Relaxed structures: KHgF3

In KHgF3, every F atom was replaced by H, Cl or Br. Each began in the structure of KHgF3, and the atoms and the lattice relaxed within its symmetry.

KHgF3 (Pm-3m), unstable to distortion according to a learned potential, relaxed in r2SCAN (our DFT code):
{"group": "Pm-3m", "cell": {"a": 4.518}, "sites": [["F", "3c", 0, 0.5, 0.5], ["Hg", "1b", 0.5, 0.5, 0.5], ["K", "1a", 0, 0, 0]]}

KHgF3 (Pm-3m), unstable to distortion according to a learned potential, relaxed in PBEsol (our DFT code):
{"group": "Pm-3m", "cell": {"a": 4.515}, "sites": [["F", "3c", 0, 0.5, 0.5], ["Hg", "1b", 0.5, 0.5, 0.5], ["K", "1a", 0, 0, 0]]}

KHgF3 (Pm-3m), unstable to distortion according to a learned potential, relaxed in vdW-DF3-opt2 (Quantum ESPRESSO):
{"group": "Pm-3m", "cell": {"a": 4.542}, "sites": [["F", "3c", 0, 0.5, 0.5], ["Hg", "1b", 0.5, 0.5, 0.5], ["K", "1a", 0, 0, 0]]}

KHgF3 (Pm-3m), unstable to distortion according to a learned potential, relaxed in HSE06 (our DFT code):
{"group": "Pm-3m", "cell": {"a": 4.539}, "sites": [["F", "3c", 0, 0.5, 0.5], ["Hg", "1b", 0.5, 0.5, 0.5], ["K", "1a", 0, 0, 0]]}

KHgF3 (Pm-3m), unstable to distortion according to a learned potential, relaxed in HSE12s (our DFT code):
{"group": "Pm-3m", "cell": {"a": 4.515}, "sites": [["F", "3c", 0, 0.5, 0.5], ["Hg", "1b", 0.5, 0.5, 0.5], ["K", "1a", 0, 0, 0]]}

KHgF3 (Pm-3m), unstable to distortion according to a learned potential, relaxed in LDA (CP2K):
{"group": "Pm-3m", "cell": {"a": 4.453}, "sites": [["F", "3c", 0, 0.5, 0.5], ["Hg", "1b", 0.5, 0.5, 0.5], ["K", "1a", 0, 0, 0]]}

KHgH3 (Pm-3m), unstable to distortion according to a learned potential, relaxed in r2SCAN (our DFT code):
{"group": "Pm-3m", "cell": {"a": 4.074}, "sites": [["H", "3c", 0, 0.5, 0.5], ["Hg", "1b", 0.5, 0.5, 0.5], ["K", "1a", 0, 0, 0]]}

KHgH3 (Pm-3m), unstable to distortion according to a learned potential, relaxed in PBEsol (our DFT code):
{"group": "Pm-3m", "cell": {"a": 4.043}, "sites": [["H", "3c", 0, 0.5, 0.5], ["Hg", "1b", 0.5, 0.5, 0.5], ["K", "1a", 0, 0, 0]]}

KHgH3 (Pm-3m), unstable to distortion according to a learned potential, relaxed in vdW-DF3-opt2 (Quantum ESPRESSO):
{"group": "Pm-3m", "cell": {"a": 4.074}, "sites": [["H", "3c", 0, 0.5, 0.5], ["Hg", "1b", 0.5, 0.5, 0.5], ["K", "1a", 0, 0, 0]]}

KHgH3 (Pm-3m), unstable to distortion according to a learned potential, relaxed in HSE06 (our DFT code):
{"group": "Pm-3m", "cell": {"a": 4.095}, "sites": [["H", "3c", 0, 0.5, 0.5], ["Hg", "1b", 0.5, 0.5, 0.5], ["K", "1a", 0, 0, 0]]}

KHgH3 (Pm-3m), unstable to distortion according to a learned potential, relaxed in HSE12s (our DFT code):
{"group": "Pm-3m", "cell": {"a": 4.093}, "sites": [["H", "3c", 0, 0.5, 0.5], ["Hg", "1b", 0.5, 0.5, 0.5], ["K", "1a", 0, 0, 0]]}

KHgH3 (Pm-3m), unstable to distortion according to a learned potential, relaxed in LDA (CP2K):
{"group": "Pm-3m", "cell": {"a": 3.984}, "sites": [["H", "3c", 0, 0.5, 0.5], ["Hg", "1b", 0.5, 0.5, 0.5], ["K", "1a", 0, 0, 0]]}

KHgCl3 (Pm-3m), unstable to distortion according to a learned potential, relaxed in r2SCAN (our DFT code):
{"group": "Pm-3m", "cell": {"a": 5.269}, "sites": [["Cl", "3c", 0, 0.5, 0.5], ["Hg", "1b", 0.5, 0.5, 0.5], ["K", "1a", 0, 0, 0]]}

KHgCl3 (Pm-3m), unstable to distortion according to a learned potential, relaxed in PBEsol (our DFT code):
{"group": "Pm-3m", "cell": {"a": 5.226}, "sites": [["Cl", "3c", 0, 0.5, 0.5], ["Hg", "1b", 0.5, 0.5, 0.5], ["K", "1a", 0, 0, 0]]}

KHgCl3 (Pm-3m), unstable to distortion according to a learned potential, relaxed in vdW-DF3-opt2 (Quantum ESPRESSO):
{"group": "Pm-3m", "cell": {"a": 5.26}, "sites": [["Cl", "3c", 0, 0.5, 0.5], ["Hg", "1b", 0.5, 0.5, 0.5], ["K", "1a", 0, 0, 0]]}

KHgCl3 (Pm-3m), unstable to distortion according to a learned potential, relaxed in HSE06 (our DFT code):
{"group": "Pm-3m", "cell": {"a": 5.284}, "sites": [["Cl", "3c", 0, 0.5, 0.5], ["Hg", "1b", 0.5, 0.5, 0.5], ["K", "1a", 0, 0, 0]]}

KHgCl3 (Pm-3m), unstable to distortion according to a learned potential, relaxed in HSE12s (our DFT code):
{"group": "Pm-3m", "cell": {"a": 5.271}, "sites": [["Cl", "3c", 0, 0.5, 0.5], ["Hg", "1b", 0.5, 0.5, 0.5], ["K", "1a", 0, 0, 0]]}

KHgCl3 (Pm-3m), unstable to distortion according to a learned potential, relaxed in LDA (CP2K):
{"group": "Pm-3m", "cell": {"a": 5.161}, "sites": [["Cl", "3c", 0, 0.5, 0.5], ["Hg", "1b", 0.5, 0.5, 0.5], ["K", "1a", 0, 0, 0]]}

KHgBr3 (Pm-3m), unstable to distortion according to a learned potential, relaxed in r2SCAN (our DFT code):
{"group": "Pm-3m", "cell": {"a": 5.553}, "sites": [["Br", "3c", 0, 0.5, 0.5], ["Hg", "1b", 0.5, 0.5, 0.5], ["K", "1a", 0, 0, 0]]}

KHgBr3 (Pm-3m), unstable to distortion according to a learned potential, relaxed in PBEsol (our DFT code):
{"group": "Pm-3m", "cell": {"a": 5.498}, "sites": [["Br", "3c", 0, 0.5, 0.5], ["Hg", "1b", 0.5, 0.5, 0.5], ["K", "1a", 0, 0, 0]]}

KHgBr3 (Pm-3m), unstable to distortion according to a learned potential, relaxed in vdW-DF3-opt2 (Quantum ESPRESSO):
{"group": "Pm-3m", "cell": {"a": 5.539}, "sites": [["Br", "3c", 0, 0.5, 0.5], ["Hg", "1b", 0.5, 0.5, 0.5], ["K", "1a", 0, 0, 0]]}

KHgBr3 (Pm-3m), unstable to distortion according to a learned potential, relaxed in HSE06 (our DFT code):
{"group": "Pm-3m", "cell": {"a": 5.565}, "sites": [["Br", "3c", 0, 0.5, 0.5], ["Hg", "1b", 0.5, 0.5, 0.5], ["K", "1a", 0, 0, 0]]}

KHgBr3 (Pm-3m), unstable to distortion according to a learned potential, relaxed in HSE12s (our DFT code):
{"group": "Pm-3m", "cell": {"a": 5.553}, "sites": [["Br", "3c", 0, 0.5, 0.5], ["Hg", "1b", 0.5, 0.5, 0.5], ["K", "1a", 0, 0, 0]]}

KHgBr3 (Pm-3m), unstable to distortion according to a learned potential, relaxed in LDA (CP2K):
{"group": "Pm-3m", "cell": {"a": 5.435}, "sites": [["Br", "3c", 0, 0.5, 0.5], ["Hg", "1b", 0.5, 0.5, 0.5], ["K", "1a", 0, 0, 0]]}
